Tetragonal RuCu2Co2 from first principles

This crystal was built from RuRh2Co2 (I4/mmm; itself made from Co by substitution) by replacing Rh by Cu.

PBEsol: plane-wave DFT (VASP), gave the structure
MACE-MPA-0: machine-learned potential, relaxed for itself
r2SCAN+rVV10: meta-GGA DFT (VASP), at the PBEsol geometry

Computing times, on virtual CPUs of a shared server
Method | k-points | One run
PBEsol (VASP) | 13×13×13 | 2.9 min on 4 CPUs
r2SCAN+rVV10 (VASP) | 13×13×13 | 11 min on 8 CPUs
MACE-MPA-0 | n/a | under 1 s on 1 CPU
One run is the wall time to compute the 5-atom cell from scratch, at fixed geometry with those k-points, plus any analysis of its bands, orbitals and charges, which differs between methods.

The density of states is a broadened average over interpolated bands, and can be 20% or more from the value at the Fermi level itself. Bulk RuCu2Co2 was computed with parallel spins. At its relaxed geometry under PBEsol, one antiparallel start ends about 170 meV per magnetic atom higher, and no other order was tried.

The crystal is tetragonal, I4/mmm (No. 139), with a = 2.517 Å, c = 18.141 Å. Its sites are Co 4e (0, 0, 0.2074); Ru 2a (0, 0, 0); Cu 4e (0, 0, 0.3924).

At 0 K, MACE-MPA-0 finds no imaginary vibration in a supercell of 80 atoms. In PBEsol it is unstable against its elements.

Property | PBEsol | MACE-MPA-0 | r2SCAN+rVV10
Formation energy (eV/atom) | 0.228 | 0.218 | n/a
Spin moment per atom (μB) | 0.62 | n/a | 0.67
Volume per atom (Å³) | 11.49 | 12.04 | n/a
Bulk modulus (GPa) | n/a | 186 | n/a
Density of states at E_F (states/eV per atom) | 0.99 | n/a | 0.78

It has no band gap in PBEsol, and the states at the Fermi level are mainly Co d and Ru d.